Relaxed structures: MgWO4

Biaxial strain was applied to MgWO4 in the (001) plane. Positive strain is tensile. The atoms and the rest of the lattice relaxed, so that the only stress is the imposed one.

MgWO4 (P2/c), -0.8% biaxial strain in the (001) plane, relaxed in r2SCAN:
{"group": "P2/c", "cell": {"a": 4.647, "b": 5.641, "c": 4.949, "beta": 90.55}, "sites": [["Mg", "2e", 0, 0.1701, 0.75], ["O", "4g", 0.2423, 0.1218, 0.0992], ["O", "4g", 0.2827, 0.392, 0.5628], ["W", "2f", 0.5, 0.3179, 0.25]]}

MgWO4 (P2/c), -0.8% biaxial strain in the (001) plane, relaxed in PBEsol:
{"group": "P2/c", "cell": {"a": 4.655, "b": 5.638, "c": 4.949, "beta": 90.63}, "sites": [["Mg", "2e", 0, 0.1705, 0.75], ["O", "4g", 0.2416, 0.1217, 0.1], ["O", "4g", 0.2832, 0.3928, 0.5634], ["W", "2f", 0.5, 0.3191, 0.25]]}

MgWO4 (P2/c), -0.8% biaxial strain in the (001) plane, relaxed in r2SCAN+rVV10:
{"group": "P2/c", "cell": {"a": 4.631, "b": 5.62, "c": 4.937, "beta": 90.5}, "sites": [["Mg", "2e", 0, 0.17, 0.75], ["O", "4g", 0.2421, 0.1207, 0.0985], ["O", "4g", 0.2816, 0.3924, 0.5631], ["W", "2f", 0.5, 0.3175, 0.25]]}

MgWO4 (P2/c), +0.8% biaxial strain in the (001) plane, relaxed in r2SCAN:
{"group": "P2/c", "cell": {"a": 4.722, "b": 5.732, "c": 4.897, "beta": 90.47}, "sites": [["Mg", "2e", 0, 0.1727, 0.75], ["O", "4g", 0.2437, 0.124, 0.0996], ["O", "4g", 0.2853, 0.3931, 0.5639], ["W", "2f", 0.5, 0.3167, 0.25]]}

MgWO4 (P2/c), +0.8% biaxial strain in the (001) plane, relaxed in PBEsol:
{"group": "P2/c", "cell": {"a": 4.73, "b": 5.729, "c": 4.895, "beta": 90.52}, "sites": [["Mg", "2e", 0, 0.1729, 0.75], ["O", "4g", 0.2431, 0.1239, 0.1006], ["O", "4g", 0.2858, 0.3939, 0.5648], ["W", "2f", 0.5, 0.318, 0.25]]}

MgWO4 (P2/c), +0.8% biaxial strain in the (001) plane, relaxed in r2SCAN+rVV10:
{"group": "P2/c", "cell": {"a": 4.705, "b": 5.711, "c": 4.884, "beta": 90.39}, "sites": [["Mg", "2e", 0, 0.1723, 0.75], ["O", "4g", 0.2434, 0.1227, 0.0991], ["O", "4g", 0.2842, 0.3934, 0.5644], ["W", "2f", 0.5, 0.3163, 0.25]]}

MgWO4 (P2/c), +1.6% biaxial strain in the (001) plane, relaxed in r2SCAN:
{"group": "P2/c", "cell": {"a": 4.76, "b": 5.777, "c": 4.871, "beta": 90.46}, "sites": [["Mg", "2e", 0, 0.1745, 0.75], ["O", "4g", 0.2445, 0.1252, 0.0996], ["O", "4g", 0.2865, 0.3936, 0.5643], ["W", "2f", 0.5, 0.3162, 0.25]]}

MgWO4 (P2/c), +1.6% biaxial strain in the (001) plane, relaxed in PBEsol:
{"group": "P2/c", "cell": {"a": 4.767, "b": 5.774, "c": 4.868, "beta": 90.5}, "sites": [["Mg", "2e", 0, 0.1746, 0.75], ["O", "4g", 0.2439, 0.1252, 0.1006], ["O", "4g", 0.287, 0.3945, 0.5654], ["W", "2f", 0.5, 0.3175, 0.25]]}

MgWO4 (P2/c), +1.6% biaxial strain in the (001) plane, relaxed in r2SCAN+rVV10:
{"group": "P2/c", "cell": {"a": 4.743, "b": 5.756, "c": 4.858, "beta": 90.37}, "sites": [["Mg", "2e", 0, 0.1738, 0.75], ["O", "4g", 0.2442, 0.1239, 0.0992], ["O", "4g", 0.2855, 0.3939, 0.5649], ["W", "2f", 0.5, 0.3158, 0.25]]}

MgWO4 (P2/c), +1.6% biaxial strain in the (001) plane, other dimensions held, relaxed in r2SCAN:
{"group": "P2/c", "cell": {"a": 4.76, "b": 5.777, "c": 4.923, "beta": 90.52}, "sites": [["Mg", "2e", 0, 0.1739, 0.75], ["O", "4g", 0.2445, 0.1263, 0.1006], ["O", "4g", 0.2871, 0.3928, 0.5631], ["W", "2f", 0.5, 0.3174, 0.25]]}

MgWO4 (P2/c), +1.6% biaxial strain in the (001) plane, other dimensions held, relaxed in PBEsol:
{"group": "P2/c", "cell": {"a": 4.767, "b": 5.774, "c": 4.921, "beta": 90.57}, "sites": [["Mg", "2e", 0, 0.174, 0.75], ["O", "4g", 0.2438, 0.1264, 0.1016], ["O", "4g", 0.2878, 0.3936, 0.5642], ["W", "2f", 0.5, 0.3188, 0.25]]}

MgWO4 (P2/c), +1.6% biaxial strain in the (001) plane, other dimensions held, relaxed in r2SCAN+rVV10:
{"group": "P2/c", "cell": {"a": 4.743, "b": 5.756, "c": 4.91, "beta": 90.45}, "sites": [["Mg", "2e", 0, 0.1733, 0.75], ["O", "4g", 0.2442, 0.125, 0.1002], ["O", "4g", 0.2862, 0.393, 0.5637], ["W", "2f", 0.5, 0.317, 0.25]]}
